Relaxed structures: Hf2TiCrN4

In Hf2TiCrN4, one Cr atom in 4 was replaced by Fe or W. All runs used one cell of 32 atoms, in which the atoms and the lattice relaxed.

Fe substituting for Cr in Hf2TiCrN4 (I-4m2), 1 in 4, spin-polarized, relaxed in r2SCAN:
32
Lattice="4.4085 -4.4084 0 -4.4085 -4.4084 0 0 -4.4084 -8.7484" pbc="T T T"
N -2.204 -8.817 -8.731
N 2.204 -8.817 -8.702
Hf 0 -11.021 -6.569
Fe -2.204 -8.817 -6.57
N 0.08 -8.817 -6.587
Cr 2.204 -8.817 -6.568
N 2.204 -6.693 -6.55
Hf 0 -6.613 -6.569
N -2.204 -6.533 -6.55
N -0.08 -4.409 -6.587
N -2.204 -8.817 -4.408
Hf -0.002 -8.817 -4.385
N 2.204 -8.817 -4.435
Ti -2.204 -6.658 -4.381
Ti 2.204 -6.567 -4.381
Hf 0.002 -4.409 -4.385
N 0 -6.613 -4.33
N 0 -2.204 -4.33
N -0.001 -8.817 -2.178
N -2.204 -6.611 -2.211
Cr 0 -6.613 -2.194
N 2.204 -6.614 -2.211
Hf -2.204 -4.409 -2.203
N 0.001 -4.409 -2.178
Hf 2.204 -4.409 -2.186
Cr 0 -2.204 -2.194
N 0 -6.613 -0.059
N 0 -2.204 -0.059
Hf -2.204 -6.611 -0.003
Ti -4.363 -4.409 -0.009
Ti -0.046 -4.409 -0.009
Hf -2.204 -2.206 -0.003

Fe substituting for Cr in Hf2TiCrN4 (I-4m2), 1 in 4, spin-polarized, relaxed in PBEsol:
32
Lattice="4.3747 -4.3751 0 -4.3747 -4.3751 0 0 -4.3751 -8.6544" pbc="T T T"
N -2.187 -8.75 -8.652
N 2.187 -8.75 -8.608
Hf 0 -10.938 -6.498
Fe -2.187 -8.75 -6.502
N 0.068 -8.75 -6.532
Cr 2.187 -8.75 -6.499
Hf 0 -6.563 -6.498
N 2.187 -6.631 -6.464
N -2.187 -6.495 -6.464
N -0.068 -4.375 -6.532
N 2.187 -8.75 -4.389
N -2.187 -8.75 -4.346
Hf -0.009 -8.75 -4.338
Ti -2.187 -6.589 -4.327
N 0 -6.563 -4.289
Ti 2.187 -6.536 -4.327
Hf 0.009 -4.375 -4.338
N 0 -2.188 -4.289
N -2.187 -6.563 -2.2
Cr 0 -6.563 -2.172
N 2.187 -6.563 -2.2
Hf -2.187 -4.375 -2.188
Hf 2.187 -4.375 -2.154
Cr 0 -2.188 -2.172
N 0 -8.75 -2.142
N 0 -4.375 -2.142
N 0 -6.563 -0.053
N 0 -2.188 -0.053
Hf -2.187 -6.554 -0.005
Ti -4.349 -4.375 -0.013
Ti -0.026 -4.375 -0.013
Hf -2.187 -2.197 -0.005

W substituting for Cr in Hf2TiCrN4 (I-4m2), 1 in 4, spin-polarized, relaxed in r2SCAN:
{"group": "I-42m", "cell": {"a": 6.252, "c": 17.454}, "sites": [["Cr", "2b", 0, 0, 0.5], ["Cr", "4d", 0, 0.5, 0.25], ["Hf", "4c", 0, 0.5, 0], ["Hf", "4e", 0, 0, 0.2501], ["Hf", "8i", 0.2498, 0.2498, 0.8751], ["N", "4e", 0, 0, 0.125], ["N", "4e", 0, 0, 0.377], ["N", "8h", 0, 0.5, 0.1278], ["N", "8i", 0.2433, 0.2433, 0.501], ["N", "8i", 0.2497, 0.2497, 0.2485], ["Ti", "8i", 0.2424, 0.2424, 0.1235], ["W", "2a", 0, 0, 0]]}

W substituting for Cr in Hf2TiCrN4 (I-4m2), 1 in 4, spin-polarized, relaxed in PBEsol:
{"group": "I-42m", "cell": {"a": 6.201, "c": 17.292}, "sites": [["Cr", "2b", 0, 0, 0.5], ["Cr", "4d", 0, 0.5, 0.25], ["Hf", "4c", 0, 0.5, 0], ["Hf", "4e", 0, 0, 0.2498], ["Hf", "8i", 0.2498, 0.2498, 0.3741], ["N", "4e", 0, 0, 0.1244], ["N", "4e", 0, 0, 0.3776], ["N", "8h", 0, 0.5, 0.1276], ["N", "8i", 0.2434, 0.2434, 0.5021], ["N", "8i", 0.2499, 0.2499, 0.2478], ["Ti", "8i", 0.2451, 0.2451, 0.1258], ["W", "2a", 0, 0, 0]]}
